Relaxed structures: Pd3Zn

Films of Pd3Zn with (0001) faces were cut to different thicknesses. Each has the bulk's composition, and bare surfaces. The in-plane lattice was held at the bulk's, and all atoms relaxed.

Pd3Zn (P63/mmc), relaxed in PBE (Quantum ESPRESSO):
{"group": "P6_3/mmc", "cell": {"a": 5.55, "c": 4.502}, "sites": [["Pd", "6h", 0.1682, 0.3364, 0.25], ["Zn", "2d", "1/3", "2/3", 0.75]]}

The (0001) surface of Pd3Zn (P63/mmc), 4.5 Å film, relaxed in PBE (Quantum ESPRESSO):
8
Lattice="5.5496 0 0 -2.7748 4.8061 0 0 0 15.2522" pbc="T T F"
Pd 0 1.61 6.494
Pd -1.38 4.001 6.494
Pd 1.38 4.001 6.494
Zn 2.775 1.602 6.599
Zn 0 3.204 8.653
Pd 1.394 0.805 8.758
Pd 4.155 0.805 8.758
Pd 2.775 3.196 8.758

The (0001) surface of Pd3Zn (P63/mmc), 6.8 Å film, relaxed in PBE (Quantum ESPRESSO):
12
Lattice="5.5496 0 0 -2.7748 4.8061 0 0 0 17.5044" pbc="T T F"
Pd 0 1.617 6.499
Pd -1.374 3.997 6.499
Pd 1.374 3.997 6.499
Zn 2.775 1.602 6.566
Pd 1.391 0.803 8.752
Pd 4.159 0.803 8.752
Zn 0 3.204 8.752
Pd 2.775 3.2 8.752
Zn 2.775 1.602 10.938
Pd 0 1.617 11.005
Pd -1.374 3.997 11.005
Pd 1.374 3.997 11.005

The (0001) surface of Pd3Zn (P63/mmc), 9.0 Å film, relaxed in PBE (Quantum ESPRESSO):
16
Lattice="5.5496 0 0 -2.7748 4.8061 0 0 0 19.7566" pbc="T T F"
Pd 0 1.616 6.498
Pd -1.376 3.998 6.498
Pd 1.376 3.998 6.498
Zn 2.775 1.602 6.562
Zn 0 3.204 8.722
Pd 1.397 0.807 8.753
Pd 4.152 0.807 8.753
Pd 2.775 3.193 8.753
Pd 0 1.613 11.004
Zn 2.775 1.602 11.035
Pd -1.378 3.999 11.004
Pd 1.378 3.999 11.004
Zn 0 3.204 13.195
Pd 1.399 0.808 13.258
Pd 4.15 0.808 13.258
Pd 2.775 3.19 13.258
